Relaxed structures: CoAg4Cu3

Biaxial strain was applied to CoAg4Cu3 in the (10-10) plane. Positive strain is tensile. Indices refer to the conventional cell of the ordered crystal (P3m1). The atoms and the rest of the lattice relaxed, so that the only stress is the imposed one.

CoAg4Cu3 (P3m1), -1.5% biaxial strain in the (10-10) plane, spin-polarized, relaxed in r2SCAN (VASP):
{"group": "Cm", "cell": {"a": 4.846, "b": 2.708, "c": 17.514, "beta": 90.02}, "sites": [["Ag", "2a", 0.0001, 0, 0.5092], ["Ag", "2a", 0.1749, 0.5, 0.1154], ["Ag", "2a", 0.3244, 0, 0.3686], ["Ag", "2a", 0.5, 0.5, 0.7579], ["Co", "2a", 0.4998, 0.5, 0.2421], ["Cu", "2a", 0.0001, 0, 0.9905], ["Cu", "2a", 0.1754, 0.5, 0.6337], ["Cu", "2a", 0.3253, 0, 0.8825]]}

CoAg4Cu3 (P3m1), -1.5% biaxial strain in the (10-10) plane, spin-polarized, relaxed in PBEsol (VASP):
{"group": "Cm", "cell": {"a": 4.795, "b": 2.681, "c": 17.296, "beta": 90.01}, "sites": [["Ag", "2a", 0.0001, 0, 0.2429], ["Ag", "2a", 0.0003, 0, 0.4927], ["Ag", "2a", 0.1743, 0.5, 0.8823], ["Ag", "2a", 0.325, 0, 0.6322], ["Co", "2a", 0.4997, 0.5, 0.7571], ["Cu", "2a", 0.1747, 0.5, 0.3678], ["Cu", "2a", 0.3261, 0, 0.1175], ["Cu", "2a", 0.4998, 0.5, 0.0075]]}

CoAg4Cu3 (P3m1), -0.75% biaxial strain in the (10-10) plane, spin-polarized, relaxed in r2SCAN (VASP):
{"group": "Cm", "cell": {"a": 4.806, "b": 2.729, "c": 17.647, "beta": 90.01}, "sites": [["Ag", "2a", 0.0001, 0, 0.2421], ["Ag", "2a", 0.0004, 0, 0.4907], ["Ag", "2a", 0.1706, 0.5, 0.8845], ["Ag", "2a", 0.3287, 0, 0.6315], ["Co", "2a", 0.4997, 0.5, 0.7579], ["Cu", "2a", 0.1717, 0.5, 0.3663], ["Cu", "2a", 0.3291, 0, 0.1175], ["Cu", "2a", 0.4996, 0.5, 0.0095]]}

CoAg4Cu3 (P3m1), -0.75% biaxial strain in the (10-10) plane, spin-polarized, relaxed in PBEsol (VASP):
{"group": "Cm", "cell": {"a": 4.754, "b": 2.701, "c": 17.428, "beta": 90.02}, "sites": [["Ag", "2a", 0, 0, 0.2429], ["Ag", "2a", 0.0001, 0, 0.4928], ["Ag", "2a", 0.1707, 0.5, 0.8821], ["Ag", "2a", 0.329, 0, 0.6323], ["Co", "2a", 0.4998, 0.5, 0.7571], ["Cu", "2a", 0.1707, 0.5, 0.3679], ["Cu", "2a", 0.3298, 0, 0.1175], ["Cu", "2a", 0.4999, 0.5, 0.0074]]}

CoAg4Cu3 (P3m1), +0.75% biaxial strain in the (10-10) plane, spin-polarized, relaxed in r2SCAN (VASP):
{"group": "Cm", "cell": {"a": 4.72, "b": 2.77, "c": 17.914, "beta": 90.03}, "sites": [["Ag", "2a", 0, 0, 0.2421], ["Ag", "2a", 0.0009, 0, 0.4907], ["Ag", "2a", 0.1619, 0.5, 0.6318], ["Ag", "2a", 0.3375, 0, 0.8844], ["Co", "2a", 0.4997, 0.5, 0.758], ["Cu", "2a", 0.1623, 0.5, 0.1173], ["Cu", "2a", 0.3384, 0, 0.3662], ["Cu", "2a", 0.4992, 0.5, 0.0095]]}

CoAg4Cu3 (P3m1), +0.75% biaxial strain in the (10-10) plane, spin-polarized, relaxed in PBEsol (VASP):
{"group": "Cm", "cell": {"a": 4.676, "b": 2.742, "c": 17.691, "beta": 90.01}, "sites": [["Ag", "2a", 0.162, 0.5, 0.6325], ["Ag", "2a", 0.3377, 0, 0.882], ["Ag", "2a", 0.4996, 0.5, 0.4928], ["Ag", "2a", 0.5, 0.5, 0.243], ["Co", "2a", 0.4999, 0.5, 0.7571], ["Cu", "2a", 0.0005, 0, 0.0073], ["Cu", "2a", 0.1636, 0.5, 0.1174], ["Cu", "2a", 0.3369, 0, 0.3679]]}

CoAg4Cu3 (P3m1), +1.5% biaxial strain in the (10-10) plane, spin-polarized, relaxed in r2SCAN (VASP):
{"group": "Cm", "cell": {"a": 4.685, "b": 2.791, "c": 18.047, "beta": 90.03}, "sites": [["Ag", "2a", 0.1567, 0.5, 0.6319], ["Ag", "2a", 0.3426, 0, 0.8844], ["Ag", "2a", 0.499, 0.5, 0.4907], ["Ag", "2a", 0.4997, 0.5, 0.2421], ["Co", "2a", 0.4995, 0.5, 0.758], ["Cu", "2a", 0.0015, 0, 0.0094], ["Cu", "2a", 0.1607, 0.5, 0.1172], ["Cu", "2a", 0.3403, 0, 0.3663]]}

CoAg4Cu3 (P3m1), +1.5% biaxial strain in the (10-10) plane, spin-polarized, relaxed in PBEsol (VASP):
{"group": "Cm", "cell": {"a": 4.643, "b": 2.762, "c": 17.823, "beta": 90.01}, "sites": [["Ag", "2a", 0.1582, 0.5, 0.6326], ["Ag", "2a", 0.3413, 0, 0.882], ["Ag", "2a", 0.4996, 0.5, 0.4927], ["Ag", "2a", 0.4998, 0.5, 0.2429], ["Co", "2a", 0.4999, 0.5, 0.7572], ["Cu", "2a", 0.0003, 0, 0.0074], ["Cu", "2a", 0.1599, 0.5, 0.1173], ["Cu", "2a", 0.341, 0, 0.3678]]}

CoAg4Cu3 (P3m1), +1.5% biaxial strain in the (10-10) plane, other dimensions held, spin-polarized, relaxed in r2SCAN (VASP):
{"group": "Cm", "cell": {"a": 4.762, "b": 2.791, "c": 18.047, "beta": 90.0}, "sites": [["Ag", "2a", 0.0004, 0, 0.4905], ["Ag", "2a", 0.1628, 0.5, 0.6321], ["Ag", "2a", 0.3372, 0, 0.8846], ["Ag", "2a", 0.4998, 0.5, 0.2419], ["Co", "2a", 0, 0, 0.7582], ["Cu", "2a", 0.1631, 0.5, 0.1171], ["Cu", "2a", 0.337, 0, 0.3661], ["Cu", "2a", 0.4997, 0.5, 0.0096]]}

CoAg4Cu3 (P3m1), +1.5% biaxial strain in the (10-10) plane, other dimensions held, spin-polarized, relaxed in PBEsol (VASP):
{"group": "Cm", "cell": {"a": 4.714, "b": 2.762, "c": 17.823, "beta": 90.0}, "sites": [["Ag", "2a", 0, 0, 0.4927], ["Ag", "2a", 0.1628, 0.5, 0.6328], ["Ag", "2a", 0.3372, 0, 0.882], ["Ag", "2a", 0.4998, 0.5, 0.2428], ["Co", "2a", 0.5, 0.5, 0.7572], ["Cu", "2a", 0.1632, 0.5, 0.1172], ["Cu", "2a", 0.3371, 0, 0.3678], ["Cu", "2a", 0.4999, 0.5, 0.0074]]}
